Relaxed structures: Ge5Si3

In Ge5Si3, a fraction x of the Ge atoms was replaced by C. Every composition used one cell of 8 atoms with 5 of these sites, and the atoms and the lattice relaxed.

Ge5Si3 (P3m1), relaxed in PBE (VASP):
{"group": "P3m1", "cell": {"a": 3.975, "c": 13.061}, "sites": [["Ge", "1a", 0, 0, 0.0905], ["Ge", "1a", 0, 0, 0.4052], ["Ge", "1a", 0, 0, 0.5958], ["Ge", "1b", "1/3", "2/3", 0.8443], ["Ge", "1c", "2/3", "1/3", 0.1574], ["Si", "1a", 0, 0, 0.9058], ["Si", "1b", "1/3", "2/3", 0.657], ["Si", "1c", "2/3", "1/3", 0.3441]]}

Ge4CSi3 (P3m1), relaxed in PBE (VASP):
{"group": "P3m1", "cell": {"a": 3.779, "c": 12.551}, "sites": [["C", "1a", 0, 0, 0.5924], ["Ge", "1a", 0, 0, 0.0892], ["Ge", "1a", 0, 0, 0.4312], ["Ge", "1b", "1/3", "2/3", 0.8277], ["Ge", "1c", "2/3", "1/3", 0.1677], ["Si", "1a", 0, 0, 0.8982], ["Si", "1b", "1/3", "2/3", 0.6342], ["Si", "1c", "2/3", "1/3", 0.3594]]}

Ge2C3Si3 (P3m1), unstable to distortion according to a learned potential, relaxed in PBE (VASP):
{"group": "P3m1", "cell": {"a": 3.105, "c": 13.543}, "sites": [["C", "1a", 0, 0, 0.6504], ["C", "1b", "1/3", "2/3", 0.8371], ["C", "1c", "2/3", "1/3", 0.1191], ["Ge", "1a", 0, 0, 0.0626], ["Ge", "1a", 0, 0, 0.4987], ["Si", "1a", 0, 0, 0.8815], ["Si", "1b", "1/3", "2/3", 0.6939], ["Si", "1c", "2/3", "1/3", 0.2567]]}

GeC4Si3 (P3m1), relaxed in PBE (VASP):
{"group": "P3m1", "cell": {"a": 3.132, "c": 10.524}, "sites": [["C", "1a", 0, 0, 0.424], ["C", "1a", 0, 0, 0.5783], ["C", "1b", "1/3", "2/3", 0.8215], ["C", "1c", "2/3", "1/3", 0.1825], ["Ge", "1a", 0, 0, 0.1121], ["Si", "1a", 0, 0, 0.8806], ["Si", "1b", "1/3", "2/3", 0.6397], ["Si", "1c", "2/3", "1/3", 0.3613]]}

C5Si3 (P3m1), relaxed in PBE (VASP):
{"group": "P3m1", "cell": {"a": 2.985, "c": 9.817}, "sites": [["C", "1a", 0, 0, 0.1012], ["C", "1a", 0, 0, 0.4171], ["C", "1a", 0, 0, 0.5803], ["C", "1b", "1/3", "2/3", 0.8422], ["C", "1c", "2/3", "1/3", 0.1531], ["Si", "1a", 0, 0, 0.9083], ["Si", "1b", "1/3", "2/3", 0.6496], ["Si", "1c", "2/3", "1/3", 0.3481]]}
